Crystal record: Ba4CaO5 (I4/mmm)

Ba4CaO5 was derived from Ba4SrO5 (I4/mmm; itself made from BaO by substitution) by replacing Sr by Ca.

How was it computed?
PBE: plane-wave DFT (VASP), gave the structure
SevenNet-0: machine-learned potential, relaxed for itself

Computing times, on virtual CPUs of a shared server
Method | k-points | One run
PBE (VASP) | 6×6×6 | 4 min on 1 CPU
SevenNet-0 | n/a | under 1 s on 1 CPU
One run is the wall time to compute the 10-atom cell from scratch, at fixed geometry with those k-points, plus any analysis of its bands, orbitals and charges, which differs between methods.

A machine-learned potential finds that this structure, once disturbed, distorts and gains at least 12 meV per atom.

Where are the atoms?
The crystal is tetragonal (I4/mmm). Its primitive cell in extended XYZ format, in Å:
10
Lattice="0 -3.8917 0 -3.8917 0 0 1.9459 -1.9459 -13.7547" pbc="T T T"
O 0 -3.892 -11.376
O 0 0 0
O -1.946 -1.946 -2.379
O 0 -3.892 -5.564
O -1.946 -1.946 -8.19
Ca -1.946 -1.946 0
Ba 0 -3.892 -8.29
Ba -1.946 -1.946 -11.199
Ba 0 -3.892 -2.556
Ba -1.946 -1.946 -5.465

Ba has 6 O at 2.56 to 3.09 Å; Ca has 6 O at 2.38 to 2.75 Å.

What is known of its stability?
At 0 K, SevenNet-0 finds it unstable, with imaginary vibration at the zone centre (down to 138i cm⁻¹).

What does the calculation predict?
Band gap (eV): PBE gives 2.12
Formation energy (eV/atom): PBE gives −2.510, SevenNet-0 gives −2.584
Volume per atom (Å³): PBE gives 20.83, SevenNet-0 gives 20.68
Bulk modulus (GPa): SevenNet-0 gives 57
Harmonic-mean electron mass (m_e): PBE gives 0.520
Harmonic-mean hole mass (m_e): PBE gives 1.10

In PBE the gap is indirect; the valence edge is mainly O p; the conduction edge is mainly Ba d.